Relaxed structures: BaRh2As2

In BaRh2As2, one As atom in 10 was replaced by Al, Si or P. All runs used one cell of 25 atoms, in which the atoms and the lattice relaxed.

Al substituting for As in BaRh2As2 (I4/mmm), 1 in 10, relaxed in r2SCAN (VASP):
{"group": "I4", "cell": {"a": 9.122, "c": 12.921}, "sites": [["Al", "2a", 0, 0, 0.255], ["As", "2a", 0, 0, 0.9561], ["As", "8c", 0.0995, 0.6998, 0.4538], ["As", "8c", 0.1013, 0.7011, 0.7447], ["Ba", "2a", 0, 0, 0.5993], ["Ba", "8c", 0.0997, 0.6973, 0.0977], ["Rh", "4b", 0, 0.5, 0.3483], ["Rh", "8c", 0.0978, 0.2, 0.85], ["Rh", "8c", 0.1028, 0.2039, 0.352]]}

Al substituting for As in BaRh2As2 (I4/mmm), 1 in 10, relaxed in PBEsol (VASP):
{"group": "I4", "cell": {"a": 9.05, "c": 12.648}, "sites": [["Al", "2a", 0, 0, 0.1514], ["As", "2a", 0, 0, 0.4385], ["As", "8c", 0.0993, 0.2998, 0.9438], ["As", "8c", 0.1012, 0.2983, 0.6577], ["Ba", "2a", 0, 0, 0.8007], ["Ba", "8c", 0.1007, 0.3037, 0.3022], ["Rh", "4b", 0, 0.5, 0.0517], ["Rh", "8c", 0.0976, 0.8005, 0.5488], ["Rh", "8c", 0.1025, 0.7967, 0.0489]]}

Si substituting for As in BaRh2As2 (I4/mmm), 1 in 10, relaxed in r2SCAN (VASP):
{"group": "I4", "cell": {"a": 9.068, "c": 12.991}, "sites": [["As", "2a", 0, 0, 0.9535], ["As", "8c", 0.0993, 0.6999, 0.4551], ["As", "8c", 0.1002, 0.7003, 0.7437], ["Ba", "2a", 0, 0, 0.5992], ["Ba", "8c", 0.0974, 0.7023, 0.1], ["Rh", "4b", 0, 0.5, 0.349], ["Rh", "8c", 0.0997, 0.2007, 0.8492], ["Rh", "8c", 0.1007, 0.2004, 0.3496], ["Si", "2a", 0, 0, 0.2586]]}

Si substituting for As in BaRh2As2 (I4/mmm), 1 in 10, relaxed in PBEsol (VASP):
{"group": "I4", "cell": {"a": 8.993, "c": 12.745}, "sites": [["As", "2a", 0, 0, 0.9565], ["As", "8c", 0.0993, 0.7001, 0.4576], ["As", "8c", 0.1001, 0.7005, 0.7411], ["Ba", "2a", 0, 0, 0.5993], ["Ba", "8c", 0.0976, 0.7025, 0.1001], ["Rh", "4b", 0, 0.5, 0.349], ["Rh", "8c", 0.0997, 0.2006, 0.8495], ["Rh", "8c", 0.1007, 0.2006, 0.3495], ["Si", "2a", 0, 0, 0.2551]]}

P substituting for As in BaRh2As2 (I4/mmm), 1 in 10, relaxed in r2SCAN (VASP):
{"group": "I4", "cell": {"a": 9.04, "c": 12.999}, "sites": [["As", "2a", 0, 0, 0.9546], ["As", "8c", 0.099, 0.7, 0.7435], ["As", "8c", 0.0995, 0.7006, 0.4555], ["Ba", "2a", 0, 0, 0.5993], ["Ba", "8c", 0.0976, 0.7041, 0.1016], ["P", "2a", 0, 0, 0.2566], ["Rh", "4b", 0, 0.5, 0.35], ["Rh", "8c", 0.0988, 0.1978, 0.347], ["Rh", "8c", 0.1011, 0.2004, 0.8498]]}

P substituting for As in BaRh2As2 (I4/mmm), 1 in 10, relaxed in PBEsol (VASP):
{"group": "I4", "cell": {"a": 8.957, "c": 12.78}, "sites": [["As", "2a", 0, 0, 0.7569], ["As", "8c", 0.0987, 0.7, 0.5408], ["As", "8c", 0.0995, 0.7009, 0.2582], ["Ba", "2a", 0, 0, 0.3994], ["Ba", "8c", 0.0974, 0.7049, 0.9017], ["P", "2a", 0, 0, 0.054], ["Rh", "4b", 0, 0.5, 0.1502], ["Rh", "8c", 0.0988, 0.1982, 0.147], ["Rh", "8c", 0.1012, 0.2004, 0.6497]]}
